Relaxed structures: Bi4Se4TeS

In Bi4Se4TeS, a fraction x of the Bi atoms was replaced by Sc. Every composition used one cell of 10 atoms with 4 of these sites, and the atoms and the lattice relaxed.

ScBi3Se4TeS (Cm), relaxed in rev-vdW-DF2 (VASP):
{"group": "Cm", "cell": {"a": 19.421, "b": 4.106, "c": 7.16, "beta": 96.86}, "sites": [["Bi", "2a", 0.1051, 0.5, 0.1905], ["Bi", "2a", 0.3931, 0.5, 0.2971], ["Bi", "2a", 0.4055, 0, 0.8133], ["S", "2a", 0.0098, 0, 0.974], ["Sc", "2a", 0.0974, 0, 0.7183], ["Se", "2a", 0.1739, 0.5, 0.8648], ["Se", "2a", 0.1749, 0, 0.4138], ["Se", "2a", 0.3129, 0, 0.1051], ["Se", "2a", 0.3212, 0.5, 0.6146], ["Te", "2a", 0.0062, 0.5, 0.5085]]}

Sc2Bi2Se4TeS (C2/m), relaxed in rev-vdW-DF2 (VASP):
{"group": "C2/m", "cell": {"a": 19.229, "b": 4.028, "c": 7.041, "beta": 96.39}, "sites": [["Bi", "4i", 0.1041, 0.5, 0.1961], ["S", "2a", 0, 0, 0], ["Sc", "4i", 0.0941, 0, 0.718], ["Se", "4i", 0.1723, 0.5, 0.8634], ["Se", "4i", 0.175, 0, 0.4236], ["Te", "2d", 0, 0.5, 0.5]]}

Sc3BiSe4TeS (Cm), relaxed in rev-vdW-DF2 (VASP):
{"group": "Cm", "cell": {"a": 19.094, "b": 3.931, "c": 6.893, "beta": 96.4}, "sites": [["Bi", "2a", 0.3924, 0, 0.7981], ["S", "2a", 0.009, 0, 0.0184], ["Sc", "2a", 0.0951, 0.5, 0.1856], ["Sc", "2a", 0.1023, 0, 0.7161], ["Sc", "2a", 0.412, 0.5, 0.2816], ["Se", "2a", 0.1632, 0, 0.3906], ["Se", "2a", 0.1722, 0.5, 0.8952], ["Se", "2a", 0.3211, 0.5, 0.5707], ["Se", "2a", 0.3284, 0, 0.1402], ["Te", "2a", 0.0043, 0.5, 0.5035]]}
